Computed properties of Sr2Ca2Mg (I4/mmm)

The starting structure is a calculated one from the Alexandria database (agm005830121).

Method
We optimised the atoms and lattice with plane-wave PBEsol in our DFT code, keeping the symmetry. We then ran the hybrid HSE06 (our DFT code) and r2SCAN (VASP) on the result. For comparison we relaxed it with the machine-learned potential PET-OMAD-S.

Computing times, on virtual CPUs of a shared AMD EPYC server
Method | k-points | One run
PBEsol (our DFT code) | 9×9×9 | 32 s on 1 CPU
r2SCAN (VASP) | 9×9×9 | not given
mBEEF (VASP) | 9×9×9 | not given
HSE06 (our DFT code) | 9×9×9 | 48 s on 12 CPUs
PET-OMAD-S | n/a | under 1 s on 1 CPU
One run is the wall time to compute the 5-atom cell from scratch, at fixed geometry with those k-points, plus any analysis of its bands, orbitals and charges, which differs between methods.

HSE06 tends to make a metal's bands too wide and its moments too large, so a GGA is often nearer to measurement. The density of states is a broadened average over interpolated bands, and can be 20% or more from the value at the Fermi level itself.

Properties
Property | Method and value
Formation energy (eV/atom) | PBEsol gives −0.011, PET-OMAD-S gives −0.012
Volume per atom (Å³) | PBEsol gives 40.74, PET-OMAD-S gives 40.71
Bulk modulus (GPa) | PBEsol gives 17, PET-OMAD-S gives 16
Density of states at E_F (states/eV per atom) | PBEsol gives 1.15, HSE06 gives 0.89, r2SCAN gives 1.03
Shear modulus (GPa) | PBEsol gives 6, PET-OMAD-S gives 9
Debye temperature from elasticity (K) | PBEsol gives 164, PET-OMAD-S gives 188
Highest phonon at Γ (cm⁻¹) | PBEsol gives 171, PET-OMAD-S gives 163

It has no band gap in PBEsol. It has none in HSE06 either.

Stability
At 0 K, PBEsol finds no imaginary vibration at the zone centre.

Structure
The crystal is tetragonal (I4/mmm). Its primitive cell in POSCAR format:
Sr2Ca2Mg
1.0
0 -4.1542 0
-4.1542 0 0
2.0771 -2.0771 -11.8051
Mg Ca Sr
1 2 2
Direct
0 0 0
0.1992 0.8008 0.6016
0.8008 0.1992 0.3984
0.4147 0.5853 0.1705
0.5853 0.4147 0.8295